Relaxed structures: ScIrCoB2

One point defect at a time was put into ScIrCoB2: B vacancy; Sc vacancy; Co vacancy. The perfect cell has 25 atoms. Its lattice was held, and the atoms relaxed.

A neutral B vacancy in ScIrCoB2 (I-4m2), 25-atom cell, relaxed in r2SCAN:
24
Lattice="-5.4368 -1.8123 -4.2802 -1.8123 5.4368 -4.2802 1.8123 -5.4368 -4.2802" pbc="T T T"
Co -3.625 -1.812 -10.704
Ir -5.413 -0.009 -10.693
Sc -3.639 -3.617 -8.572
Sc -3.61 -0.008 -8.572
Sc 0.002 -0.073 -8.512
B -1.825 -5.43 -7.593
B -5.406 -1.826 -7.579
B -1.843 -1.799 -7.579
B -5.425 1.805 -7.593
B -1.812 1.812 -7.259
Co -1.859 -3.616 -6.54
Co -5.39 -0.009 -6.54
Ir -0.005 -1.915 -6.443
Ir -3.625 -1.812 -6.409
Co -1.808 -0.023 -6.393
Ir -3.649 1.821 -6.413
B -3.599 -3.614 -5.272
B 0.014 -0.067 -5.309
B -3.65 -0.011 -5.272
B -3.639 3.692 -5.309
Sc -1.812 1.812 -4.318
Sc -1.815 -1.739 -4.232
Ir -1.808 0.102 -2.163
Co -0.004 -1.79 -2.113

A neutral B vacancy in ScIrCoB2 (I-4m2), 25-atom cell, relaxed in PBEsol:
24
Lattice="-5.3978 -1.7993 -4.2649 -1.7993 5.3978 -4.2649 1.7993 -5.3978 -4.2649" pbc="T T T"
Co -3.599 -1.799 -10.666
Ir -5.373 -0.008 -10.655
Sc -3.61 -3.592 -8.538
Sc 0.005 -0.069 -8.48
Sc -3.587 -0.007 -8.538
B -1.805 -5.397 -7.581
B -5.37 -1.818 -7.579
B -1.827 -1.781 -7.579
B -5.392 1.798 -7.581
B -1.799 1.799 -7.283
Co -1.845 -3.587 -6.505
Co -5.352 -0.012 -6.505
Ir -0.005 -1.913 -6.408
Ir -3.599 -1.799 -6.387
Co -1.792 -0.024 -6.375
Ir -3.623 1.807 -6.391
B 0.012 -0.065 -5.266
B -3.611 3.664 -5.266
B -3.58 -3.589 -5.231
B -3.617 -0.009 -5.231
Sc -1.799 1.799 -4.303
Sc -1.805 -1.731 -4.216
Co -0.008 -1.775 -2.11
Ir -1.794 0.114 -2.144

A neutral B vacancy in ScIrCoB2 (I-4m2), 25-atom cell, relaxed in r2SCAN+rVV10:
24
Lattice="-5.4239 -1.808 -4.2695 -1.808 5.4239 -4.2695 1.808 -5.4239 -4.2695" pbc="T T T"
Co -3.616 -1.808 -10.677
Ir -5.402 -0.009 -10.669
Sc -3.631 -3.611 -8.551
Sc -3.601 -0.005 -8.551
Sc 0.003 -0.074 -8.488
B -1.818 -5.418 -7.578
B -5.393 -1.821 -7.569
B -1.839 -1.795 -7.569
B -5.413 1.802 -7.578
B -1.808 1.808 -7.264
Co -1.858 -3.606 -6.519
Co -5.373 -0.009 -6.519
Ir -0.006 -1.923 -6.417
Ir -3.616 -1.808 -6.394
Co -1.802 -0.025 -6.379
Ir -3.638 1.817 -6.399
B -3.594 -3.606 -5.251
B 0.013 -0.067 -5.29
B -3.638 -0.01 -5.251
B -3.629 3.683 -5.29
Sc -1.808 1.808 -4.309
Sc -1.811 -1.734 -4.219
Co -0.006 -1.783 -2.11
Ir -1.802 0.115 -2.148

A neutral Sc vacancy in ScIrCoB2 (I-4m2), 25-atom cell, relaxed in r2SCAN:
{"group": "I-4", "cell": {"a": 8.105, "c": 8.56}, "sites": [["B", "4e", 0, 0, 0.3748], ["B", "8g", 0.1043, 0.3029, 0.1174], ["B", "8g", 0.1054, 0.3053, 0.8787], ["Co", "2d", 0, 0.5, 0.75], ["Co", "8g", 0.0992, 0.8004, 0.2501], ["Ir", "2c", 0, 0.5, 0.25], ["Ir", "8g", 0.0968, 0.8035, 0.7578], ["Sc", "8g", 0.1001, 0.298, 0.4993]]}

A neutral Sc vacancy in ScIrCoB2 (I-4m2), 25-atom cell, relaxed in PBEsol:
{"group": "I-4", "cell": {"a": 8.047, "c": 8.53}, "sites": [["B", "4e", 0, 0, 0.3806], ["B", "8g", 0.1039, 0.3029, 0.1134], ["B", "8g", 0.1059, 0.3055, 0.8821], ["Co", "2d", 0, 0.5, 0.75], ["Co", "8g", 0.0994, 0.8001, 0.2501], ["Ir", "2c", 0, 0.5, 0.25], ["Ir", "8g", 0.0965, 0.8041, 0.7581], ["Sc", "8g", 0.0993, 0.2978, 0.4994]]}

A neutral Sc vacancy in ScIrCoB2 (I-4m2), 25-atom cell, relaxed in r2SCAN+rVV10:
{"group": "I-4", "cell": {"a": 8.085, "c": 8.539}, "sites": [["B", "4e", 0, 0, 0.377], ["B", "8g", 0.1042, 0.3027, 0.1159], ["B", "8g", 0.1056, 0.3053, 0.8799], ["Co", "2d", 0, 0.5, 0.75], ["Co", "8g", 0.0993, 0.8003, 0.25], ["Ir", "2c", 0, 0.5, 0.25], ["Ir", "8g", 0.0966, 0.8038, 0.7579], ["Sc", "8g", 0.1, 0.298, 0.4993]]}

A neutral Co vacancy in ScIrCoB2 (I-4m2), 25-atom cell, relaxed in r2SCAN:
{"group": "I-4", "cell": {"a": 8.105, "c": 8.56}, "sites": [["B", "4f", 0, 0.5, 0.1301], ["B", "8g", 0.1043, 0.8005, 0.8645], ["B", "8g", 0.1085, 0.7817, 0.6421], ["Co", "8g", 0.0954, 0.3024, 0.9994], ["Ir", "2a", 0, 0, 0], ["Ir", "8g", 0.0982, 0.2888, 0.5008], ["Sc", "2d", 0, 0.5, 0.75], ["Sc", "8g", 0.0989, 0.8006, 0.2507]]}

A neutral Co vacancy in ScIrCoB2 (I-4m2), 25-atom cell, relaxed in PBEsol:
{"group": "I-4", "cell": {"a": 8.047, "c": 8.53}, "sites": [["B", "4f", 0, 0.5, 0.1331], ["B", "8g", 0.1049, 0.7997, 0.8645], ["B", "8g", 0.1085, 0.7816, 0.6457], ["Co", "8g", 0.0946, 0.3033, 0.9994], ["Ir", "2a", 0, 0, 0], ["Ir", "8g", 0.0973, 0.2863, 0.5008], ["Sc", "2d", 0, 0.5, 0.75], ["Sc", "8g", 0.0986, 0.8001, 0.2493]]}

A neutral Co vacancy in ScIrCoB2 (I-4m2), 25-atom cell, relaxed in r2SCAN+rVV10:
{"group": "I-4", "cell": {"a": 8.085, "c": 8.539}, "sites": [["B", "4f", 0, 0.5, 0.1313], ["B", "8g", 0.1043, 0.8004, 0.8643], ["B", "8g", 0.1084, 0.7819, 0.643], ["Co", "8g", 0.0951, 0.3026, 0.9995], ["Ir", "2a", 0, 0, 0], ["Ir", "8g", 0.098, 0.2884, 0.5008], ["Sc", "2d", 0, 0.5, 0.75], ["Sc", "8g", 0.0987, 0.8008, 0.2505]]}
